Crystal record: BaSI (C2/m)

The starting structure is a calculated one from the Alexandria database (agm005666161).

HSE06: hybrid DFT (our DFT code), gave the structure
r2SCAN: meta-GGA DFT (our DFT code), relaxed for itself
r2SCAN+D4+SOC: meta-GGA DFT (our DFT code), at the HSE06 geometry
HSEsol+SOC: hybrid DFT (our DFT code), at the HSE06 geometry

Computing times, on virtual CPUs of a shared AMD EPYC server
Method | k-points | One run
HSE06 (our DFT code) | 6×6×3 | 62 s on 2 CPUs
HSE06 (VASP) | 3×3×2 | not given
r2SCAN (our DFT code) | 6×6×3 | 48 s on 1 CPU
r2SCAN+D4+SOC (our DFT code) | 6×6×3 | 90 s on 1 CPU
HSEsol+SOC (our DFT code) | 3×3×2 | 2 min on 2 CPUs
One run is the wall time to compute the 6-atom cell from scratch, at fixed geometry with those k-points, plus any analysis of its bands, orbitals and charges, which differs between methods. Semilocal runs correct the energies, forces and stresses of HSE06 (VASP) and HSEsol+SOC (our DFT code) for a coarse k-mesh, and a single run's time leaves them out.

The formation energy's elemental references include the I2 molecule and the S8 molecule. HSEsol is HSE06's screened hybrid on PBEsol in place of PBE.

The crystal is monoclinic, C2/m (No. 12), with a = 8.083 Å, b = 6.271 Å, c = 8.891 Å, β = 94.1°. Its sites are S 4g (0, 0.333, 0); I 4i (0.217, 0, 0.366); Ba 4i (0.204, 0, 0.784). Ba has 4 I at 3.48 to 3.72 and 4 S at 3.14 to 3.35 Å.

Band gap (eV): HSE06 gives 2.57, r2SCAN gives 1.69, r2SCAN+D4+SOC gives 1.81, HSEsol+SOC gives 2.48
Formation energy (eV/atom): HSE06 gives −1.834, r2SCAN gives −1.951
Volume per atom (Å³): HSE06 gives 37.46, r2SCAN gives 37.19
Harmonic-mean hole mass (m_e): r2SCAN gives 1.41, HSEsol+SOC gives 1.74

In HSE06 the gap is indirect.

At 0 K, PBEsol in our DFT code finds no imaginary vibration at the zone centre.